Relaxed structures: AlAs

In AlAs, one As atom in 24 was replaced by O, Si or Ge. All runs used one cell of 48 atoms, in which the atoms and the lattice relaxed.

O substituting for As in AlAs (P63mc), 1 in 24, spin-polarized, relaxed in PBEsol:
{"group": "R3", "cell": {"a": 13.748, "c": 19.564}, "sites": [["Al", "3a", 0, 0, 0.1851], ["Al", "3a", 0, 0, 0.5028], ["Al", "3a", 0, 0, 0.8336], ["Al", "9b", 0.0001, 0.4996, 0.5018], ["Al", "9b", 0.0003, 0.1425, 0.3262], ["Al", "9b", 0.0004, 0.6686, 0.6656], ["Al", "9b", 0.0026, 0.5008, 0.1652], ["Al", "9b", 0.0027, 0.1689, 0.0031], ["Al", "9b", 0.1647, 0.4948, 0.3337], ["Al", "9b", 0.1676, 0.8317, 0.1644], ["As", "3a", 0, 0, 0.6273], ["As", "3a", 0, 0, 0.9592], ["As", "9b", 0.0002, 0.1626, 0.453], ["As", "9b", 0.0003, 0.1625, 0.1298], ["As", "9b", 0.0008, 0.6684, 0.7909], ["As", "9b", 0.0081, 0.5035, 0.9566], ["As", "9b", 0.1646, 0.3339, 0.6244], ["As", "9b", 0.166, 0.4989, 0.4587], ["As", "9b", 0.1703, 0.3408, 0.9603], ["O", "3a", 0, 0, 0.2908]]}

Si substituting for As in AlAs (P63mc), 1 in 24, relaxed in PBEsol:
{"group": "R3", "cell": {"a": 13.869, "c": 19.756}, "sites": [["Al", "3a", 0, 0, 0.1691], ["Al", "3a", 0, 0, 0.4995], ["Al", "3a", 0, 0, 0.8333], ["Al", "9b", 0.0001, 0.5002, 0.1668], ["Al", "9b", 0.0003, 0.1666, 0.6667], ["Al", "9b", 0.0007, 0.5, 0.8339], ["Al", "9b", 0.0009, 0.6669, 0.9999], ["Al", "9b", 0.1639, 0.0001, 0.3334], ["Al", "9b", 0.1667, 0.4998, 0.6664], ["Al", "9b", 0.1668, 0.3341, 0.8334], ["As", "3a", 0, 0, 0.6245], ["As", "3a", 0, 0, 0.958], ["As", "9b", 0.0001, 0.5006, 0.2916], ["As", "9b", 0.0001, 0.1662, 0.1242], ["As", "9b", 0.0001, 0.4994, 0.6248], ["As", "9b", 0.0001, 0.6665, 0.7916], ["As", "9b", 0.0001, 0.1668, 0.7915], ["As", "9b", 0.166, 0.4991, 0.1252], ["As", "9b", 0.1661, 0.3334, 0.292], ["Si", "3a", 0, 0, 0.2916]]}

Ge substituting for As in AlAs (P63mc), 1 in 24, relaxed in PBEsol:
{"group": "R3", "cell": {"a": 13.874, "c": 19.763}, "sites": [["Al", "3a", 0, 0, 0.0014], ["Al", "3a", 0, 0, 0.3328], ["Al", "3a", 0, 0, 0.6666], ["Al", "9b", 0.0004, 0.1665, 0.5], ["Al", "9b", 0.0008, 0.5001, 0.6673], ["Al", "9b", 0.001, 0.6669, 0.8333], ["Al", "9b", 0.1651, 0.0001, 0.167], ["Al", "9b", 0.1665, 0.8332, 0.3335], ["Al", "9b", 0.1668, 0.4997, 0.4997], ["Al", "9b", 0.1668, 0.334, 0.6667], ["As", "3a", 0, 0, 0.4578], ["As", "3a", 0, 0, 0.7913], ["As", "9b", 0.0001, 0.1665, 0.9573], ["As", "9b", 0.0001, 0.6665, 0.625], ["As", "9b", 0.0001, 0.5007, 0.1249], ["As", "9b", 0.0002, 0.1668, 0.6248], ["As", "9b", 0.0003, 0.4995, 0.4581], ["As", "9b", 0.1659, 0.4989, 0.9587], ["As", "9b", 0.1663, 0.3337, 0.1254], ["Ge", "3a", 0, 0, 0.1247]]}
